Relaxed structures: Fe4Co2PdNi

Hydrostatic pressure was applied to Fe4Co2PdNi. The atoms and the lattice relaxed at each pressure.

Fe4Co2PdNi (P4mm), at 2 GPa, spin-polarized, relaxed in PBEsol (VASP):
{"group": "P4mm", "cell": {"a": 2.662, "c": 12.891}, "sites": [["Co", "1b", 0.5, 0.5, 0.1077], ["Co", "1b", 0.5, 0.5, 0.8808], ["Fe", "1a", 0, 0, 0.2282], ["Fe", "1a", 0, 0, 0.5146], ["Fe", "1a", 0, 0, 0.7626], ["Fe", "1a", 0, 0, 0.9948], ["Ni", "1b", 0.5, 0.5, 0.6395], ["Pd", "1b", 0.5, 0.5, 0.3717]]}

Fe4Co2PdNi (P4mm), at 4 GPa, spin-polarized, relaxed in PBEsol (VASP):
{"group": "P4mm", "cell": {"a": 2.652, "c": 12.866}, "sites": [["Co", "1b", 0.5, 0.5, 0.1079], ["Co", "1b", 0.5, 0.5, 0.8808], ["Fe", "1a", 0, 0, 0.2284], ["Fe", "1a", 0, 0, 0.5146], ["Fe", "1a", 0, 0, 0.7623], ["Fe", "1a", 0, 0, 0.9949], ["Ni", "1b", 0.5, 0.5, 0.6393], ["Pd", "1b", 0.5, 0.5, 0.3718]]}

Fe4Co2PdNi (P4mm), at 6 GPa, spin-polarized, relaxed in PBEsol (VASP):
{"group": "P4mm", "cell": {"a": 2.642, "c": 12.847}, "sites": [["Co", "1b", 0.5, 0.5, 0.1081], ["Co", "1b", 0.5, 0.5, 0.8807], ["Fe", "1a", 0, 0, 0.2286], ["Fe", "1a", 0, 0, 0.5146], ["Fe", "1a", 0, 0, 0.7622], ["Fe", "1a", 0, 0, 0.9949], ["Ni", "1b", 0.5, 0.5, 0.6391], ["Pd", "1b", 0.5, 0.5, 0.3719]]}
